Relaxed structures: Cs6OCl4

In Cs6OCl4, one Cl atom in 16 (8-fold site) was replaced by S or Te. All runs used one cell of 44 atoms, in which the atoms and the lattice relaxed.

S substituting for Cl (8-fold site) in Cs6OCl4 (R-3c), 1 in 16, spin-polarized, relaxed in PBEsol:
{"group": "C2", "cell": {"a": 22.827, "b": 13.078, "c": 13.355, "beta": 124.75}, "sites": [["Cl", "2a", 0, 0.1303, 0], ["Cl", "2b", 0, 0.2365, 0.5], ["Cl", "2b", 0, 0.6263, 0.5], ["Cl", "4c", 0.0577, 0.4304, 0.2519], ["Cl", "4c", 0.0591, 0.9349, 0.7481], ["Cl", "4c", 0.1902, 0.3164, 0.0003], ["Cl", "4c", 0.1938, 0.8168, 0.5], ["Cl", "4c", 0.248, 0.1224, 0.7477], ["Cl", "4c", 0.2492, 0.5095, 0.748], ["Cs", "4c", 0.018, 0.6876, 0.2678], ["Cs", "4c", 0.022, 0.1864, 0.7776], ["Cs", "4c", 0.0886, 0.9492, 0.2193], ["Cs", "4c", 0.0913, 0.4518, 0.7249], ["Cs", "4c", 0.0943, 0.5217, 0.0265], ["Cs", "4c", 0.0963, 0.0087, 0.5239], ["Cs", "4c", 0.1531, 0.737, 0.7259], ["Cs", "4c", 0.1536, 0.2375, 0.2233], ["Cs", "4c", 0.1562, 0.8002, 0.0265], ["Cs", "4c", 0.1573, 0.2942, 0.523], ["Cs", "4c", 0.2292, 0.5616, 0.4746], ["Cs", "4c", 0.2326, 0.0628, 0.9769], ["O", "4c", 0.1246, 0.1245, 0.3744], ["O", "4c", 0.1262, 0.624, 0.8737], ["S", "2a", 0, 0.7514, 0]]}

Te substituting for Cl (8-fold site) in Cs6OCl4 (R-3c), 1 in 16, spin-polarized, relaxed in PBEsol:
{"group": "C2", "cell": {"a": 23.143, "b": 13.148, "c": 13.524, "beta": 125.51}, "sites": [["Cl", "2a", 0, 0.3696, 0], ["Cl", "2a", 0, 0.9857, 0], ["Cl", "2b", 0, 0.8838, 0.5], ["Cl", "4c", 0.057, 0.1801, 0.755], ["Cl", "4c", 0.0597, 0.6842, 0.2435], ["Cl", "4c", 0.1897, 0.0625, 0.5008], ["Cl", "4c", 0.1949, 0.57, 0.003], ["Cl", "4c", 0.2468, 0.8718, 0.2511], ["Cl", "4c", 0.2475, 0.2619, 0.2424], ["Cs", "4c", 0.0156, 0.4364, 0.7781], ["Cs", "4c", 0.021, 0.9355, 0.2769], ["Cs", "4c", 0.0929, 0.199, 0.225], ["Cs", "4c", 0.094, 0.7076, 0.7303], ["Cs", "4c", 0.0967, 0.7607, 0.0257], ["Cs", "4c", 0.0974, 0.2648, 0.5204], ["Cs", "4c", 0.1529, 0.9903, 0.7258], ["Cs", "4c", 0.1538, 0.4836, 0.2233], ["Cs", "4c", 0.158, 0.0458, 0.0255], ["Cs", "4c", 0.1645, 0.5477, 0.5228], ["Cs", "4c", 0.2271, 0.3161, 0.9664], ["Cs", "4c", 0.2312, 0.8111, 0.4783], ["O", "4c", 0.1261, 0.8779, 0.8781], ["O", "4c", 0.1284, 0.3712, 0.3709], ["Te", "2b", 0, 0.5046, 0.5]]}
